Relaxed structures: Zr6GaBi

In Zr6GaBi, one Zr atom in 24 was replaced by Sc, Y or Hf. All runs used one cell of 32 atoms, in which the atoms and the lattice relaxed.

Sc substituting for Zr in Zr6GaBi (Pm-3), 1 in 24, relaxed in r2SCAN:
{"group": "Imm2", "cell": {"a": 11.187, "b": 11.188, "c": 11.233}, "sites": [["Bi", "4d", 0, 0.2485, 0.4999], ["Bi", "4d", 0, 0.2506, 0.0008], ["Ga", "4c", 0.2498, 0.5, 0.7495], ["Ga", "4c", 0.2499, 0, 0.7508], ["Sc", "2a", 0, 0, 0.6275], ["Zr", "2a", 0, 0, 0.1278], ["Zr", "2a", 0, 0, 0.3667], ["Zr", "2a", 0, 0, 0.8748], ["Zr", "2b", 0, 0.5, 0.1301], ["Zr", "2b", 0, 0.5, 0.3729], ["Zr", "2b", 0, 0.5, 0.6278], ["Zr", "2b", 0, 0.5, 0.8709], ["Zr", "8e", 0.1279, 0.2515, 0.7518], ["Zr", "8e", 0.1291, 0.2508, 0.25], ["Zr", "8e", 0.2491, 0.3791, 0.9985], ["Zr", "8e", 0.2497, 0.3781, 0.4997]]}

Sc substituting for Zr in Zr6GaBi (Pm-3), 1 in 24, relaxed in PBEsol:
{"group": "Imm2", "cell": {"a": 11.057, "b": 11.058, "c": 11.094}, "sites": [["Bi", "4d", 0, 0.2485, 0.4999], ["Bi", "4d", 0, 0.2505, 0.0009], ["Ga", "4c", 0.25, 0.5, 0.7494], ["Ga", "4c", 0.25, 0.5, 0.2507], ["Sc", "2a", 0, 0, 0.6279], ["Zr", "2a", 0, 0, 0.1279], ["Zr", "2a", 0, 0, 0.3672], ["Zr", "2a", 0, 0, 0.8742], ["Zr", "2b", 0, 0.5, 0.1299], ["Zr", "2b", 0, 0.5, 0.3725], ["Zr", "2b", 0, 0.5, 0.6281], ["Zr", "2b", 0, 0.5, 0.8709], ["Zr", "8e", 0.128, 0.2513, 0.7517], ["Zr", "8e", 0.1293, 0.2506, 0.2499], ["Zr", "8e", 0.2493, 0.3792, 0.9985], ["Zr", "8e", 0.2498, 0.3782, 0.4997]]}

Sc substituting for Zr in Zr6GaBi (Pm-3), 1 in 24, relaxed in HSE06:
{"group": "Imm2", "cell": {"a": 11.152, "b": 11.17, "c": 11.232}, "sites": [["Bi", "4d", 0, 0.2493, 0.4997], ["Bi", "4d", 0, 0.2506, 0.0006], ["Ga", "4c", 0.2496, 0.5, 0.2511], ["Ga", "4c", 0.2497, 0.5, 0.7495], ["Sc", "2a", 0, 0, 0.6266], ["Zr", "2a", 0, 0, 0.128], ["Zr", "2a", 0, 0, 0.3665], ["Zr", "2a", 0, 0, 0.8756], ["Zr", "2b", 0, 0.5, 0.13], ["Zr", "2b", 0, 0.5, 0.3734], ["Zr", "2b", 0, 0.5, 0.628], ["Zr", "2b", 0, 0.5, 0.8711], ["Zr", "8e", 0.1278, 0.2517, 0.7522], ["Zr", "8e", 0.1288, 0.251, 0.2499], ["Zr", "8e", 0.2489, 0.3789, 0.9982], ["Zr", "8e", 0.2498, 0.3779, 0.4995]]}

Y substituting for Zr in Zr6GaBi (Pm-3), 1 in 24, relaxed in r2SCAN:
{"group": "Imm2", "cell": {"a": 11.225, "b": 11.237, "c": 11.255}, "sites": [["Bi", "4d", 0, 0.2508, 0.001], ["Bi", "4d", 0, 0.2515, 0.4983], ["Ga", "4c", 0.2459, 0.5, 0.2522], ["Ga", "4c", 0.2498, 0.5, 0.7492], ["Y", "2a", 0, 0, 0.6307], ["Zr", "2a", 0, 0, 0.1286], ["Zr", "2a", 0, 0, 0.3643], ["Zr", "2a", 0, 0, 0.8811], ["Zr", "2b", 0, 0.5, 0.1289], ["Zr", "2b", 0, 0.5, 0.372], ["Zr", "2b", 0, 0.5, 0.628], ["Zr", "2b", 0, 0.5, 0.8706], ["Zr", "8e", 0.1281, 0.2548, 0.7527], ["Zr", "8e", 0.1295, 0.2506, 0.2493], ["Zr", "8e", 0.2476, 0.3786, 0.9966], ["Zr", "8e", 0.2496, 0.378, 0.5]]}

Y substituting for Zr in Zr6GaBi (Pm-3), 1 in 24, relaxed in PBEsol:
{"group": "Imm2", "cell": {"a": 11.09, "b": 11.101, "c": 11.12}, "sites": [["Bi", "4d", 0, 0.2506, 0.0011], ["Bi", "4d", 0, 0.2516, 0.4982], ["Ga", "4c", 0.246, 0.5, 0.2521], ["Ga", "4c", 0.25, 0, 0.2492], ["Y", "2a", 0, 0, 0.6305], ["Zr", "2a", 0, 0, 0.1288], ["Zr", "2a", 0, 0, 0.365], ["Zr", "2a", 0, 0, 0.8802], ["Zr", "2b", 0, 0.5, 0.1288], ["Zr", "2b", 0, 0.5, 0.3717], ["Zr", "2b", 0, 0.5, 0.6285], ["Zr", "2b", 0, 0.5, 0.8707], ["Zr", "8e", 0.1282, 0.2542, 0.7526], ["Zr", "8e", 0.1296, 0.2504, 0.2492], ["Zr", "8e", 0.248, 0.3787, 0.9968], ["Zr", "8e", 0.2499, 0.3782, 0.5]]}

Y substituting for Zr in Zr6GaBi (Pm-3), 1 in 24, relaxed in HSE06:
{"group": "Imm2", "cell": {"a": 11.197, "b": 11.223, "c": 11.248}, "sites": [["Bi", "4d", 0, 0.2509, 0.0008], ["Bi", "4d", 0, 0.2518, 0.498], ["Ga", "4c", 0.2455, 0.5, 0.2526], ["Ga", "4c", 0.2499, 0.5, 0.7493], ["Y", "2a", 0, 0, 0.6307], ["Zr", "2a", 0, 0, 0.1285], ["Zr", "2a", 0, 0, 0.3642], ["Zr", "2a", 0, 0, 0.882], ["Zr", "2b", 0, 0.5, 0.1289], ["Zr", "2b", 0, 0.5, 0.3725], ["Zr", "2b", 0, 0.5, 0.6276], ["Zr", "2b", 0, 0.5, 0.8705], ["Zr", "8e", 0.1277, 0.2556, 0.7531], ["Zr", "8e", 0.1293, 0.2507, 0.249], ["Zr", "8e", 0.2472, 0.3785, 0.9958], ["Zr", "8e", 0.2493, 0.3777, 0.5004]]}

Hf substituting for Zr in Zr6GaBi (Pm-3), 1 in 24, relaxed in r2SCAN:
{"group": "Imm2", "cell": {"a": 11.181, "b": 11.192, "c": 11.212}, "sites": [["Bi", "4d", 0, 0.2496, 0.4995], ["Bi", "4d", 0, 0.2505, 0.0004], ["Ga", "4c", 0.2488, 0, 0.7501], ["Ga", "4c", 0.2497, 0.5, 0.7499], ["Hf", "2a", 0, 0, 0.6274], ["Zr", "2a", 0, 0, 0.1291], ["Zr", "2a", 0, 0, 0.3694], ["Zr", "2a", 0, 0, 0.8738], ["Zr", "2b", 0, 0.5, 0.1287], ["Zr", "2b", 0, 0.5, 0.3719], ["Zr", "2b", 0, 0.5, 0.6286], ["Zr", "2b", 0, 0.5, 0.8711], ["Zr", "8e", 0.1277, 0.2488, 0.7497], ["Zr", "8e", 0.1291, 0.2506, 0.2501], ["Zr", "8e", 0.2492, 0.121, 0.5005], ["Zr", "8e", 0.2498, 0.3784, 0.4998]]}

Hf substituting for Zr in Zr6GaBi (Pm-3), 1 in 24, relaxed in PBEsol:
{"group": "Imm2", "cell": {"a": 11.052, "b": 11.062, "c": 11.079}, "sites": [["Bi", "4d", 0, 0.2499, 0.4995], ["Bi", "4d", 0, 0.2504, 0.0003], ["Ga", "4c", 0.249, 0, 0.7501], ["Ga", "4c", 0.2497, 0.5, 0.7499], ["Hf", "2a", 0, 0, 0.6276], ["Zr", "2a", 0, 0, 0.1291], ["Zr", "2a", 0, 0, 0.3697], ["Zr", "2a", 0, 0, 0.8734], ["Zr", "2b", 0, 0.5, 0.1288], ["Zr", "2b", 0, 0.5, 0.3715], ["Zr", "2b", 0, 0.5, 0.6288], ["Zr", "2b", 0, 0.5, 0.8711], ["Zr", "8e", 0.128, 0.249, 0.7498], ["Zr", "8e", 0.1292, 0.2505, 0.25], ["Zr", "8e", 0.2493, 0.1209, 0.5003], ["Zr", "8e", 0.2498, 0.3786, 0.5]]}

Hf substituting for Zr in Zr6GaBi (Pm-3), 1 in 24, relaxed in HSE06:
{"group": "Imm2", "cell": {"a": 11.158, "b": 11.173, "c": 11.198}, "sites": [["Bi", "4d", 0, 0.2497, 0.4992], ["Bi", "4d", 0, 0.2506, 0.0006], ["Ga", "4c", 0.2491, 0, 0.7502], ["Ga", "4c", 0.2496, 0.5, 0.7499], ["Hf", "2a", 0, 0, 0.6269], ["Zr", "2a", 0, 0, 0.1293], ["Zr", "2a", 0, 0, 0.3682], ["Zr", "2a", 0, 0, 0.8752], ["Zr", "2b", 0, 0.5, 0.1286], ["Zr", "2b", 0, 0.5, 0.3726], ["Zr", "2b", 0, 0.5, 0.6284], ["Zr", "2b", 0, 0.5, 0.8709], ["Zr", "8e", 0.1273, 0.2487, 0.7498], ["Zr", "8e", 0.1292, 0.251, 0.2501], ["Zr", "8e", 0.2493, 0.1211, 0.5007], ["Zr", "8e", 0.2497, 0.3781, 0.4995]]}
